Relaxed structures: Al2NP

Biaxial strain was applied to Al2NP in the (10-10) plane. Positive strain is tensile. Indices refer to the conventional cell of the ordered crystal (P3m1). The atoms and the rest of the lattice relaxed, so that the only stress is the imposed one.

Al2NP (P3m1), -1.2% biaxial strain in the (10-10) plane, relaxed in PBEsol (VASP):
{"group": "Cm", "cell": {"a": 6.047, "b": 3.415, "c": 5.708, "beta": 90.19}, "sites": [["Al", "2a", 0.0016, 0, 0.4595], ["Al", "2a", 0.1674, 0.5, 0.0498], ["N", "2a", 0.1682, 0.5, 0.3804], ["P", "2a", 0.4962, 0.5, 0.8702]]}

Al2NP (P3m1), +1.2% biaxial strain in the (10-10) plane, relaxed in PBEsol (VASP):
{"group": "Cm", "cell": {"a": 5.931, "b": 3.498, "c": 5.846, "beta": 90.14}, "sites": [["Al", "2a", 0.1659, 0.5, 0.9494], ["Al", "2a", 0.4987, 0.5, 0.5379], ["N", "2a", 0.1653, 0.5, 0.6226], ["P", "2a", 0.0036, 0, 0.13]]}

Al2NP (P3m1), +2.4% biaxial strain in the (10-10) plane, relaxed in PBEsol (VASP):
{"group": "Cm", "cell": {"a": 5.883, "b": 3.539, "c": 5.916, "beta": 90.17}, "sites": [["Al", "2a", 0.002, 0, 0.4629], ["Al", "2a", 0.3352, 0, 0.051], ["N", "2a", 0.3355, 0, 0.376], ["P", "2a", 0.494, 0.5, 0.8702]]}

Al2NP (P3m1), +2.4% biaxial strain in the (10-10) plane, other dimensions held, relaxed in PBEsol (VASP):
{"group": "Cm", "cell": {"a": 5.986, "b": 3.539, "c": 5.916, "beta": 90.0}, "sites": [["Al", "2a", 0.0014, 0, 0.4625], ["Al", "2a", 0.3344, 0, 0.0502], ["N", "2a", 0.3342, 0, 0.3758], ["P", "2a", 0.4967, 0.5, 0.8714]]}
